Relaxed structures: WS2

One point defect at a time was put into WS2: W vacancy; H interstitial. The perfect cell has 24 atoms. Its lattice was held, and the atoms relaxed.

A neutral H interstitial in WS2 (P63/mmc), 24-atom cell, relaxed in r2SCAN+D3(BJ) (VASP):
{"group": "P-6m2", "cell": {"a": 6.338, "c": 12.395}, "sites": [["H", "1b", 0, 0, 0.5], ["S", "2h", "1/3", "2/3", 0.1261], ["S", "2i", "2/3", "1/3", 0.3677], ["S", "6n", 0.1678, 0.3357, 0.3734], ["S", "6n", 0.3333, 0.1667, 0.126], ["W", "1d", "1/3", "2/3", 0.5], ["W", "1e", "2/3", "1/3", 0], ["W", "3j", 0.1667, 0.3335, 0], ["W", "3k", 0.3491, 0.1745, 0.5]]}
